Crystal record: Bi2AsSe (R-3m)

The starting structure is a calculated one from the Alexandria database (agm001942993).

How was it computed?
Our DFT code relaxed the cell in r2SCAN, with our DFT code's soft PAW datasets, plane waves to 500 eV, Gaussian smearing of 0.1 eV. That geometry also served for r2SCAN+D3(BJ)+SOC (our DFT code). A copy was also relaxed with PBEsol (our DFT code) and the machine-learned potential MACE-MPA-0.

Computing times, on virtual CPUs of a shared AMD EPYC server
Method | k-points | One run
r2SCAN (our DFT code) | 10×10×10 | 58 s on 1 CPU
r2SCAN (VASP) | 10×10×10 | not given
PBEsol (our DFT code) | 10×10×10 | 42 s on 1 CPU
r2SCAN+D3(BJ)+SOC (our DFT code) | 10×10×10 | 61 s on 2 CPUs
HSE06 (our DFT code) | 10×10×10 | 48 s on 12 CPUs
HISS (our DFT code) | 10×10×10 | 70 s on 12 CPUs
MACE-MPA-0 | n/a | under 1 s on 1 CPU
One run is the wall time to compute the 4-atom cell from scratch, at fixed geometry with those k-points, plus any analysis of its bands, orbitals and charges, which differs between methods.

The Fermi velocity is from interpolated bands, which at times puts it 10 to 20% too low. The density of states is a broadened average over interpolated bands, and can be 20% or more from the value at the Fermi level itself.

Where are the atoms?
The crystal is trigonal (R-3m). Its primitive cell in POSCAR format:
Bi2AsSe
1.0
4.127 0 0
-2.0635 -3.574 0
0 2.3827 -7.4832
As Se Bi
1 1 2
Direct
0 0 0
0.5 0 0.5
0.7462 0.4925 0.2387
0.2538 0.5075 0.7613

What is known of its stability?
At 0 K, MACE-MPA-0 finds it unstable, with imaginary vibration at the zone centre (down to 48i cm⁻¹).

What does the calculation predict?
Property | Method and value
Formation energy (eV/atom) | r2SCAN gives −0.081, PBEsol gives −0.111, MACE-MPA-0 gives −0.139
Volume per atom (Å³) | r2SCAN gives 27.59, PBEsol gives 26.80, MACE-MPA-0 gives 28.18
Bulk modulus (GPa) | MACE-MPA-0 gives 58
Density of states at E_F (states/eV per atom) | r2SCAN gives 0.53, PBEsol gives 0.50, r2SCAN+D3(BJ)+SOC gives 0.43
Highest phonon at Γ (cm⁻¹) | PBEsol gives 145, MACE-MPA-0 gives 141
Mean Fermi velocity (10⁵ m/s) | r2SCAN gives 9.0, PBEsol gives 9.2, r2SCAN+D3(BJ)+SOC gives 8.3

It has no band gap in r2SCAN, and the states at the Fermi level are mainly Bi p. It has none in HSE06 or HISS either.